Computed properties of HfZrPtAl (F-43m)

This crystal was built from HfZrNiAl (F-43m; itself made from Zr2TiAl by substitution) by replacing Ni by Pt.

GPAW relaxed the cell in PBEsol, with GPAW's PBE PAW data sets, plane waves to 600 eV, Gaussian smearing of 0.1 eV. A copy was also relaxed with the machine-learned potential PET-OMat-S and PBE (VASP).

Computing times, on virtual CPUs of a shared server
Method | k-points | One run
PBEsol (GPAW) | 10×10×10 | 86 s on 2 CPUs
PBE (VASP) | 10×10×10 | not given
r2SCAN (VASP) | 10×10×10 | not given
PET-OMat-S | n/a | under 1 s on 1 CPU
One run is the wall time to compute the 4-atom cell from scratch, at fixed geometry with those k-points, plus any analysis of its bands, orbitals and charges, which differs between methods.

A machine-learned potential finds that this structure, once disturbed, distorts and gains at least 355 meV per atom. The density of states is a broadened average over interpolated bands, and can be 20% or more from the value at the Fermi level itself. The Fermi velocity is from interpolated bands, which at times puts it 10 to 20% too low.

data_HfZrPtAl
_symmetry_space_group_name_H-M 'F-43m'
_symmetry_Int_Tables_number 216
_cell_length_a 6.558
_cell_length_b 6.558
_cell_length_c 6.558
_cell_angle_alpha 90
_cell_angle_beta 90
_cell_angle_gamma 90
loop_
_atom_site_label
_atom_site_fract_x
_atom_site_fract_y
_atom_site_fract_z
Al1 0 0 0
Pt1 0.25 0.25 0.25
Zr1 0.25 0.25 0.75
Hf1 0 0 0.5

Property | Method and value
Formation energy (eV/atom) | PBEsol gives −0.374, PET-OMat-S gives −0.384, PBE gives −0.366
Volume per atom (Å³) | PBEsol gives 17.63, PET-OMat-S gives 18.42, PBE gives 18.21
Bulk modulus (GPa) | PET-OMat-S gives 118
Density of states at E_F (states/eV per atom) | PBEsol gives 1.54, PBE gives 1.61
Mean Fermi velocity (10⁵ m/s) | PBEsol gives 2.4, PBE gives 2.3

It has no band gap in PBEsol, and the states at the Fermi level are mainly Zr d and Hf d.

At 0 K, PET-OMat-S finds it unstable, with imaginary vibration in a supercell of 32 atoms (down to 32i cm⁻¹).